Relaxed structures: LaFe4Sb12

One point defect at a time was put into LaFe4Sb12: Fe vacancy; Fe-on-Sb antisite; B interstitial. The perfect cell has 34 atoms. Its lattice was held, and the atoms relaxed.

A neutral Fe vacancy in LaFe4Sb12 (Im-3), 34-atom cell, spin-polarized, relaxed in PBE:
{"group": "R-3", "cell": {"a": 12.996, "c": 15.917}, "sites": [["Fe", "3a", 0, 0, 0], ["Fe", "9d", 0, 0.5, 0.5], ["Fe", "9e", 0, 0.5, 0], ["La", "6c", 0, 0, 0.2496], ["Sb", "18f", 0.003, 0.8342, 0.084], ["Sb", "18f", 0.0039, 0.8334, 0.5832], ["Sb", "18f", 0.0539, 0.4445, 0.3598], ["Sb", "18f", 0.0566, 0.2759, 0.1933]]}

A neutral Fe-on-Sb antisite in LaFe4Sb12 (Im-3), 34-atom cell, spin-polarized, relaxed in PBE:
34
Lattice="0 -9.1895 0 0 0 9.1895 -9.1895 0 0" pbc="T T T"
La 0 -9.127 0.006
Sb -6.078 -1.48 0.021
Sb -3.112 -1.48 0.021
Sb 0 -6.073 1.505
Sb -6.084 -4.617 1.48
Sb -3.105 -4.617 1.48
Sb 0 -3.033 1.564
Fe -6.897 -6.901 2.293
Fe -2.293 -6.901 2.293
Fe -6.672 -2.298 2.383
Fe -2.518 -2.298 2.383
Sb -4.595 -7.765 3.083
Fe -4.595 -1.411 3.095
Sb -7.603 -0.036 3.109
Sb -1.587 -0.036 3.109
La -4.595 -4.622 4.492
Sb -7.674 -6.103 4.592
Sb -1.515 -6.103 4.592
Sb -7.64 -3.114 4.612
Sb -1.55 -3.114 4.612
Sb -4.595 -1.539 5.926
Sb -4.595 -7.68 6.075
Sb -7.697 -0.006 6.119
Sb -1.492 -0.006 6.119
Fe -6.897 -6.899 6.889
Fe -2.293 -6.899 6.889
Fe -6.885 -2.289 6.903
Fe -2.304 -2.289 6.903
Sb -6.087 -4.593 7.647
Sb -3.102 -4.593 7.647
Sb 0 -6.088 7.69
Sb 0 -3.054 7.734
Sb -6.114 -7.686 9.18
Sb -3.075 -7.686 9.18

A neutral B interstitial in LaFe4Sb12 (Im-3), 34-atom cell, spin-polarized, relaxed in PBE:
35
Lattice="0 -9.1895 0 0 0 9.1895 -9.1895 0 0" pbc="T T T"
Sb -6.121 -7.676 0.003
Sb -3.084 -7.696 0.029
Sb -6.121 -1.513 0.003
Sb -3.084 -1.493 0.029
La -0.08 0 0.08
Sb -9.186 -6.112 1.513
Sb -9.186 -3.077 1.513
Sb -3.064 -4.595 1.603
Sb -6.064 -4.595 1.763
Fe -6.884 -6.907 2.312
Fe -2.279 -6.902 2.322
Fe -6.884 -2.282 2.312
Fe -2.279 -2.288 2.322
Sb -4.576 -7.683 3.119
Sb -4.576 -1.506 3.119
Sb -7.685 0 3.084
Sb -1.488 0 3.124
Sb -7.748 -6.165 4.545
Sb -7.748 -3.025 4.545
Sb -1.541 -6.091 4.624
Sb -1.541 -3.099 4.624
La -4.524 -4.595 4.769
Sb -4.553 -7.66 6.111
Sb -4.553 -1.53 6.111
Sb -7.646 0 6.149
Sb -1.449 0 6.144
B -6.986 -4.595 6.171
Fe -2.253 -6.904 6.93
Fe -6.823 -6.6 6.852
Fe -6.823 -2.589 6.852
Fe -2.253 -2.285 6.93
Sb -9.167 -6.099 7.748
Sb -9.167 -3.091 7.748
Sb -2.914 -4.595 7.753
Sb -5.77 -4.595 8.065
